Crystal record: ReRhCoSi (F-43m)

This crystal was derived from MnRhCoSi (F-43m) by replacing Mn by Re.

Method
r2SCAN: meta-GGA DFT (our DFT code), gave the structure
HSE06: hybrid DFT (our DFT code), relaxed for itself
PBEsol: plane-wave DFT (our DFT code), relaxed for itself

Computing times, on virtual CPUs of a shared AMD EPYC server
Method | k-points | One run
r2SCAN (our DFT code) | 12×12×12 | 64 s on 1 CPU
r2SCAN (VASP) | 12×12×12 | not given
PBEsol (our DFT code) | 12×12×12 | 38 s on 1 CPU
r2SCAN+rVV10 (VASP) | 12×12×12 | not given
OFR2 (VASP) | 12×12×12 | not given
HSE06 (our DFT code) | 10×10×10 | 45 s on 8 CPUs
HISS (our DFT code) | 10×10×10 | 41 s on 8 CPUs
PBEsol+DMFT (w2dynamics) | 18×18×18 | not given
One run is the wall time to compute the 4-atom cell from scratch, at fixed geometry with those k-points, plus any analysis of its bands, orbitals and charges, which differs between methods. DMFT's k-points and times are for primitive cells, which can have fewer atoms, and one run covers its bands and all the iterations of its loop.

A machine-learned potential finds that this structure, once disturbed, distorts and gains at least 363 meV per atom. r2SCAN tends to overstate a metal's moments. HSE06 tends to make a metal's bands too wide and its moments too large, so a GGA is often nearer to measurement. Bulk ReRhCoSi was computed with parallel spins. At its relaxed geometry under PBEsol, the lower of two antiparallel starts ends about 40 meV per magnetic atom higher, and no other order was tried. That test may not hold for r2SCAN, which finds much larger moments.

Structure
{"space_group": "F-43m (No. 216)", "abc_angstrom": [5.972, 5.972, 5.972], "angles": [90, 90, 90], "sites": [["Si", "4b", 0, 0, 0.5], ["Re", "4a", 0, 0, 0], ["Co", "4c", 0.25, 0.25, 0.25], ["Rh", "4d", 0.25, 0.25, 0.75]]}

Properties
Formation energy (eV/atom): r2SCAN gives 0.119, HSE06 gives −0.092, PBEsol gives 0.130
Spin moment per atom (μB): r2SCAN gives 1.13, HSE06 gives 1.25, PBEsol gives 0.33
Volume per atom (Å³): r2SCAN gives 13.31, HSE06 gives 13.42, PBEsol gives 12.81
Bulk modulus (GPa): HSE06 gives 233

It has no band gap in r2SCAN, and the states at the Fermi level are mainly Re d and Rh d. It has none in HSE06 or HISS either. Dynamical mean-field theory (PBEsol+DMFT in w2dynamics; U = 7.3 eV and J = 0.88 eV on Co d; U = 4.5 eV and J = 0.67 eV on Rh d) describes the paramagnet at 600 K. Such results depend on U and J. The paramagnet is a Fermi liquid. It has a mass enhancement of 1.6 and unscreened d moments of up to 0.7 μB.

Stability
At 0 K, r2SCAN finds no imaginary vibration at the zone centre, though PBEsol finds it unstable, with imaginary vibration at the zone centre (down to 96i cm⁻¹). In r2SCAN it is unstable against its elements.